Relaxed structures: Ta2NbIr

One point defect at a time was put into Ta2NbIr: Ta vacancy; Ir vacancy; Nb-on-Ir antisite. The perfect cell has 32 atoms. Its lattice was held, and the atoms relaxed.

Ta2NbIr (P42/mmc), relaxed in PBEsol:
{"group": "P4_2/mmc", "cell": {"a": 5.13, "c": 5.081}, "sites": [["Ir", "2c", 0, 0.5, 0], ["Nb", "2f", 0.5, 0.5, 0.25], ["Ta", "4j", 0, 0.2494, 0.5]]}

A neutral Ta vacancy in Ta2NbIr (P42/mmc), 32-atom cell, relaxed in r2SCAN:
{"group": "Imm2", "cell": {"a": 10.22, "b": 10.32, "c": 10.32}, "sites": [["Ir", "4c", 0.2485, 0.5, 0.2482], ["Ir", "4c", 0.2487, 0, 0.2487], ["Ir", "4d", 0, 0.2488, 0.5014], ["Ir", "4d", 0, 0.252, 0.0022], ["Nb", "8e", 0.1246, 0.249, 0.7533], ["Nb", "8e", 0.1254, 0.2473, 0.2505], ["Ta", "2a", 0, 0, 0.1053], ["Ta", "2a", 0, 0, 0.3744], ["Ta", "2a", 0, 0, 0.6404], ["Ta", "2b", 0, 0.5, 0.125], ["Ta", "2b", 0, 0.5, 0.3763], ["Ta", "2b", 0, 0.5, 0.6247], ["Ta", "2b", 0, 0.5, 0.8746], ["Ta", "8e", 0.2473, 0.125, 0.4996], ["Ta", "8e", 0.2491, 0.1246, 0.9973]]}

A neutral Ta vacancy in Ta2NbIr (P42/mmc), 32-atom cell, relaxed in PBEsol:
{"group": "Imm2", "cell": {"a": 10.163, "b": 10.259, "c": 10.259}, "sites": [["Ir", "4c", 0.2483, 0, 0.2484], ["Ir", "4c", 0.2487, 0.5, 0.2485], ["Ir", "4d", 0, 0.2478, 0.002], ["Ir", "4d", 0, 0.2512, 0.5017], ["Nb", "8e", 0.1247, 0.2509, 0.7532], ["Nb", "8e", 0.1253, 0.2527, 0.2505], ["Ta", "2a", 0, 0, 0.125], ["Ta", "2a", 0, 0, 0.3761], ["Ta", "2a", 0, 0, 0.6248], ["Ta", "2a", 0, 0, 0.8746], ["Ta", "2b", 0, 0.5, 0.1053], ["Ta", "2b", 0, 0.5, 0.3745], ["Ta", "2b", 0, 0.5, 0.6409], ["Ta", "8e", 0.2472, 0.375, 0.4996], ["Ta", "8e", 0.249, 0.3753, 0.9973]]}

A neutral Ir vacancy in Ta2NbIr (P42/mmc), 32-atom cell, relaxed in r2SCAN:
{"group": "Immm", "cell": {"a": 10.22, "b": 10.32, "c": 10.32}, "sites": [["Ir", "2a", 0, 0, 0], ["Ir", "2b", 0, 0.5, 0.5], ["Ir", "2d", 0, 0.5, 0], ["Ir", "8k", 0.25, 0.25, 0.25], ["Nb", "8n", 0.1251, 0.2504, 0.5], ["Nb", "8n", 0.1252, 0.2492, 0], ["Ta", "8l", 0, 0.1254, 0.2485], ["Ta", "8l", 0, 0.3758, 0.2487], ["Ta", "8m", 0.2488, 0.5, 0.375], ["Ta", "8m", 0.2495, 0.5, 0.1262]]}

A neutral Ir vacancy in Ta2NbIr (P42/mmc), 32-atom cell, relaxed in PBEsol:
{"group": "Immm", "cell": {"a": 10.163, "b": 10.259, "c": 10.259}, "sites": [["Ir", "2a", 0, 0, 0], ["Ir", "2b", 0, 0.5, 0.5], ["Ir", "2d", 0, 0.5, 0], ["Ir", "8k", 0.25, 0.25, 0.25], ["Nb", "8n", 0.1251, 0.25, 0.5], ["Nb", "8n", 0.1252, 0.249, 0], ["Ta", "8l", 0, 0.1254, 0.249], ["Ta", "8l", 0, 0.3756, 0.2486], ["Ta", "8m", 0.2488, 0.5, 0.3749], ["Ta", "8m", 0.2499, 0.5, 0.1262]]}

A neutral Nb-on-Ir antisite in Ta2NbIr (P42/mmc), 32-atom cell, relaxed in r2SCAN:
{"group": "Immm", "cell": {"a": 10.22, "b": 10.32, "c": 10.32}, "sites": [["Ir", "2a", 0, 0, 0], ["Ir", "2b", 0, 0.5, 0.5], ["Ir", "2d", 0, 0.5, 0], ["Ir", "8k", 0.25, 0.25, 0.25], ["Nb", "2c", 0, 0, 0.5], ["Nb", "8n", 0.1241, 0.2492, 0], ["Nb", "8n", 0.1262, 0.2504, 0.5], ["Ta", "8l", 0, 0.1258, 0.2484], ["Ta", "8l", 0, 0.3761, 0.2493], ["Ta", "8m", 0.2486, 0.5, 0.127], ["Ta", "8m", 0.2487, 0.5, 0.3759]]}

A neutral Nb-on-Ir antisite in Ta2NbIr (P42/mmc), 32-atom cell, relaxed in PBEsol:
{"group": "Immm", "cell": {"a": 10.163, "b": 10.259, "c": 10.259}, "sites": [["Ir", "2a", 0, 0, 0], ["Ir", "2b", 0, 0.5, 0.5], ["Ir", "2d", 0, 0.5, 0], ["Ir", "8k", 0.25, 0.25, 0.25], ["Nb", "2c", 0, 0, 0.5], ["Nb", "8n", 0.1243, 0.2491, 0], ["Nb", "8n", 0.1259, 0.2507, 0.5], ["Ta", "8l", 0, 0.1256, 0.2481], ["Ta", "8l", 0, 0.3759, 0.2492], ["Ta", "8m", 0.2482, 0.5, 0.1266], ["Ta", "8m", 0.2488, 0.5, 0.3757]]}
